Relaxed structures: SrAlSiH

In SrAlSiH, every Sr atom was replaced by Ca or Ba. Each began in the structure of SrAlSiH, and the atoms and the lattice relaxed within its symmetry.

SrAlSiH (P3m1), relaxed in PBE+D3 (CP2K):
{"group": "P3m1", "cell": {"a": 4.209, "c": 4.895}, "sites": [["Al", "1a", 0, 0, 0.4616], ["H", "1a", 0, 0, 0.1038], ["Si", "1c", "2/3", "1/3", 0.5553], ["Sr", "1b", "1/3", "2/3", 0.0023]]}

CaAlSiH (P3m1), relaxed in PBE+D3 (CP2K):
{"group": "P3m1", "cell": {"a": 4.121, "c": 4.645}, "sites": [["Al", "1a", 0, 0, 0.4617], ["Ca", "1b", "1/3", "2/3", 0.0049], ["H", "1a", 0, 0, 0.0855], ["Si", "1c", "2/3", "1/3", 0.5709]]}

BaAlSiH (P3m1), relaxed in PBE+D3 (CP2K):
{"group": "P3m1", "cell": {"a": 4.31, "c": 5.186}, "sites": [["Al", "1a", 0, 0, 0.4617], ["Ba", "1b", "1/3", "2/3", 0.9974], ["H", "1a", 0, 0, 0.1253], ["Si", "1c", "2/3", "1/3", 0.5385]]}

CaAlSiH (P3m1), held on the lattice of SrAlSiH, relaxed in PBE+D3 (CP2K):
{"group": "P3m1", "cell": {"a": 4.209, "c": 4.895}, "sites": [["Al", "1a", 0, 0, 0.4582], ["Ca", "1b", "1/3", "2/3", 0.9948], ["H", "1a", 0, 0, 0.0991], ["Si", "1c", "2/3", "1/3", 0.5709]]}
